Relaxed structures: LiCa4B3N6

In LiCa4B3N6, one B atom in 6 was replaced by Si, Ga or Ge. All runs used one cell of 28 atoms, in which the atoms and the lattice relaxed.

LiCa4B3N6 (Im-3m), relaxed in SG4 (VASP):
{"group": "Im-3m", "cell": {"a": 7.042}, "sites": [["B", "6b", 0, 0, 0.5], ["Ca", "8c", 0.25, 0.25, 0.25], ["Li", "2a", 0, 0, 0], ["N", "12e", 0, 0, 0.3101]]}

Si substituting for B in LiCa4B3N6 (Im-3m), 1 in 6, spin-polarized, relaxed in r2SCAN (VASP):
28
Lattice="0 -7.1702 -0.0736 0 0.0736 7.1695 -7.1848 0 0" pbc="T T T"
B -3.595 -3.58 -0.029
N -0.002 -2.289 -0.013
Si -3.595 -6.939 0.159
N -3.595 -3.509 1.308
Ca -5.418 -5.308 1.786
Ca -1.771 -5.308 1.786
Ca -5.424 -1.799 1.771
Ca -1.765 -1.799 1.771
N -0.002 0.011 2.212
B -3.595 -7.124 3.515
N -5.853 -3.554 3.541
N -1.336 -3.554 3.541
B -0.002 -3.55 3.545
N -3.595 -1.292 3.54
B -0.002 0.029 3.546
N -3.595 -5.787 3.583
Li -3.595 -3.535 3.561
N -0.002 -7.113 4.805
Ca -5.424 -5.326 5.296
Ca -1.765 -5.326 5.296
Ca -5.405 -1.762 5.333
Ca -1.784 -1.762 5.333
N -3.595 -3.558 5.802
N -5.122 -0.056 7.037
N -2.067 -0.056 7.037
N -0.002 -4.882 7.102
B -0.002 -3.548 7.124
Li -0.002 0.059 7.159

Si substituting for B in LiCa4B3N6 (Im-3m), 1 in 6, spin-polarized, relaxed in PBEsol (VASP):
28
Lattice="0 -7.1145 -0.0776 0 0.0776 7.1147 -7.1442 0 0" pbc="T T T"
B -3.574 -3.564 -0.031
N -0.002 -2.251 -0.016
Si -3.574 -6.869 0.168
N -3.574 -3.488 1.312
Ca -5.393 -5.263 1.774
Ca -1.755 -5.263 1.774
Ca -5.393 -1.782 1.753
Ca -1.755 -1.782 1.753
N -0.002 0.01 2.182
B -3.574 -7.066 3.472
N -3.574 -5.723 3.549
N -5.806 -3.524 3.512
Li -3.574 -3.514 3.522
N -1.342 -3.524 3.512
B -0.002 -3.519 3.517
N -3.574 -1.297 3.503
B -0.002 0.031 3.523
N -0.002 -7.05 4.784
Ca -5.393 -5.282 5.254
Ca -1.756 -5.282 5.254
Ca -5.371 -1.744 5.291
Ca -1.778 -1.744 5.291
N -3.574 -3.532 5.739
N -0.002 -4.853 7.047
N -5.105 -0.054 6.981
N -2.043 -0.054 6.981
B -0.002 -3.513 7.067
Li -0.002 0.068 7.103

Ga substituting for B in LiCa4B3N6 (Im-3m), 1 in 6, relaxed in r2SCAN (VASP):
{"group": "P4/mmm", "cell": {"a": 7.113, "c": 7.37}, "sites": [["B", "1c", 0.5, 0.5, 0], ["B", "2e", 0, 0.5, 0.5], ["B", "2f", 0, 0.5, 0], ["Ca", "8r", 0.2519, 0.2519, 0.2424], ["Ga", "1b", 0, 0, 0.5], ["Li", "1a", 0, 0, 0], ["Li", "1d", 0.5, 0.5, 0.5], ["N", "2g", 0, 0, 0.2697], ["N", "2h", 0.5, 0.5, 0.1812], ["N", "4l", 0, 0.3129, 0], ["N", "4o", 0.1882, 0.5, 0.5]]}

Ga substituting for B in LiCa4B3N6 (Im-3m), 1 in 6, relaxed in PBEsol (VASP):
{"group": "P4/mmm", "cell": {"a": 7.058, "c": 7.321}, "sites": [["B", "1c", 0.5, 0.5, 0], ["B", "2e", 0, 0.5, 0.5], ["B", "2f", 0, 0.5, 0], ["Ca", "8r", 0.2519, 0.2519, 0.2425], ["Ga", "1b", 0, 0, 0.5], ["Li", "1a", 0, 0, 0], ["Li", "1d", 0.5, 0.5, 0.5], ["N", "2g", 0, 0, 0.2686], ["N", "2h", 0.5, 0.5, 0.1833], ["N", "4l", 0, 0.3105, 0], ["N", "4o", 0.1906, 0.5, 0.5]]}

Ga substituting for B in LiCa4B3N6 (Im-3m), 1 in 6, relaxed in SG4 (VASP):
{"group": "P4/mmm", "cell": {"a": 7.055, "c": 7.319}, "sites": [["B", "1c", 0.5, 0.5, 0], ["B", "2e", 0, 0.5, 0.5], ["B", "2f", 0, 0.5, 0], ["Ca", "8r", 0.2519, 0.2519, 0.2424], ["Ga", "1b", 0, 0, 0.5], ["Li", "1a", 0, 0, 0], ["Li", "1d", 0.5, 0.5, 0.5], ["N", "2g", 0, 0, 0.2685], ["N", "2h", 0.5, 0.5, 0.1831], ["N", "4l", 0, 0.3107, 0], ["N", "4o", 0.1904, 0.5, 0.5]]}

Ge substituting for B in LiCa4B3N6 (Im-3m), 1 in 6, spin-polarized, relaxed in r2SCAN (VASP):
28
Lattice="0 -7.1875 -0.1061 0 0.1061 7.1891 -7.2219 0 0" pbc="T T T"
B -0.006 -3.549 -0.047
N -0.006 -2.215 -0.023
N -5.205 -7.018 0.068
N -2.029 -7.018 0.068
N -3.617 -3.532 1.275
Ca -5.439 -5.337 1.748
Ca -1.795 -5.337 1.748
Ca -5.464 -1.757 1.793
Ca -1.77 -1.757 1.793
N -0.006 0.009 2.311
B -0.006 -7.133 3.536
Li -3.617 -3.567 3.52
N -5.893 -3.539 3.546
N -1.341 -3.539 3.546
B -0.006 -3.546 3.54
N -3.617 -1.298 3.505
N -3.617 -5.809 3.556
B -3.617 0.04 3.589
N -0.006 -7.104 4.871
Ca -5.465 -5.292 5.329
Ca -1.769 -5.292 5.329
Ca -5.463 -1.801 5.284
Ca -1.771 -1.801 5.284
N -3.617 -3.578 5.788
Ge -3.617 -0.2 6.883
N -0.006 -4.775 7.101
B -3.617 -3.497 7.126
Li -0.006 0.072 7.165

Ge substituting for B in LiCa4B3N6 (Im-3m), 1 in 6, spin-polarized, relaxed in PBEsol (VASP):
28
Lattice="0 -7.1303 -0.1131 0 0.1131 7.1298 -7.1786 0 0" pbc="T T T"
B -0.006 -3.529 -0.051
N -0.006 -2.188 -0.025
N -5.179 -6.959 0.062
N -2.012 -6.959 0.062
N -3.595 -3.496 1.276
Ca -5.401 -5.292 1.731
Ca -1.79 -5.292 1.731
Ca -5.432 -1.742 1.773
Ca -1.758 -1.742 1.773
N -0.006 0.008 2.266
B -0.006 -7.072 3.492
N -3.595 -5.745 3.529
N -5.844 -3.508 3.513
Li -3.595 -3.521 3.499
N -1.347 -3.508 3.513
B -0.006 -3.515 3.505
N -3.595 -1.303 3.478
B -3.595 0.04 3.571
N -0.006 -7.04 4.832
Ca -5.436 -1.783 5.235
Ca -1.755 -1.783 5.235
Ca -5.432 -5.246 5.281
Ca -1.758 -5.246 5.281
N -3.595 -3.538 5.717
Ge -3.595 -0.204 6.815
N -0.006 -4.755 7.034
B -3.595 -3.45 7.061
Li -0.006 0.098 7.117
